Relaxed structures: Ta2O5

In Ta2O5, every O atom was replaced by S or Se. Each began in the structure of Ta2O5, and the atoms and the lattice relaxed within its symmetry.

Ta2S5 (Cmmm), unstable to distortion according to a learned potential, relaxed in r2SCAN (VASP):
{"group": "Cmmm", "cell": {"a": 4.884, "b": 14.873, "c": 4.741}, "sites": [["S", "2a", 0, 0, 0], ["S", "4i", 0, 0.3282, 0], ["S", "4j", 0, 0.1614, 0.5], ["Ta", "4i", 0, 0.1575, 0]]}

Ta2Se5 (Cmmm), unstable to distortion according to a learned potential, relaxed in r2SCAN (VASP):
{"group": "Cmmm", "cell": {"a": 5.136, "b": 15.55, "c": 4.977}, "sites": [["Se", "2b", 0, 0.5, 0], ["Se", "4i", 0, 0.1709, 0], ["Se", "4j", 0, 0.338, 0.5], ["Ta", "4i", 0, 0.3417, 0]]}
